Trigonal RbNaMoF6 from first principles

This crystal was built from RbNaIrF6 (P312) by replacing Ir by Mo.

We optimised the atoms and lattice with plane-wave PBEsol in our DFT code, keeping the symmetry. For comparison we relaxed it with the machine-learned potential SevenNet-0 and r2SCAN (our DFT code).

Computing times, on virtual CPUs of a shared AMD EPYC server
Method | k-points | One run
PBEsol (our DFT code) | 6×6×5 | 74 s on 1 CPU
r2SCAN (our DFT code) | 6×6×5 | 54 s on 1 CPU
SevenNet-0 | n/a | under 1 s on 1 CPU
One run is the wall time to compute the 9-atom cell from scratch, at fixed geometry with those k-points, plus any analysis of its bands, orbitals and charges, which differs between methods.

PBEsol often misses the gap of magnetic compounds like this one. Bulk RbNaMoF6 was computed with parallel spins. At its relaxed geometry under PBEsol, the lower of two antiparallel starts ends within 15 meV per magnetic atom, so the true order is left open. A review of the runs doubts the band gap from r2SCAN (our DFT code), as the run may have ended in a false, metastable or unconverged electronic or spin state.

The crystal is trigonal (P312). Its primitive cell in extended XYZ format, in Å:
9
Lattice="5.7922 0 0 -2.8961 5.0162 0 0 0 5.7797" pbc="T T T"
F 2.152 0.227 3.985
F 4.519 1.75 3.985
F 2.017 3.039 3.985
F 3.775 3.039 1.794
F 3.64 0.227 1.794
F 1.273 1.75 1.794
Na 0 3.344 2.89
Rb 0 0 0
Mo 2.896 1.672 2.89

At 0 K, PBEsol finds no imaginary vibration at the zone centre, though r2SCAN finds it unstable, with imaginary vibration at the zone centre (down to 887i cm⁻¹).

Property | PBEsol | SevenNet-0 | r2SCAN
Formation energy (eV/atom) | −2.650 | n/a | −2.898
Spin moment per atom (μB) | 0.22 | n/a | 0.22
Volume per atom (Å³) | 18.66 | 19.69 | 18.59
Bulk modulus (GPa) | 21 | 19 | n/a
Shear modulus (GPa) | 9 | 7 | n/a
Debye temperature from elasticity (K) | 208 | 185 | n/a

It has no band gap in PBEsol. Local-orbital LDA in the program SIESTA disagrees on the volume per atom, giving 17.15 Å³. The hybrid HSE06 in our DFT code has no result, as its electronic state failed the program's own checks. The hybrid HISS in our DFT code has no result, as its electronic state failed the program's own checks.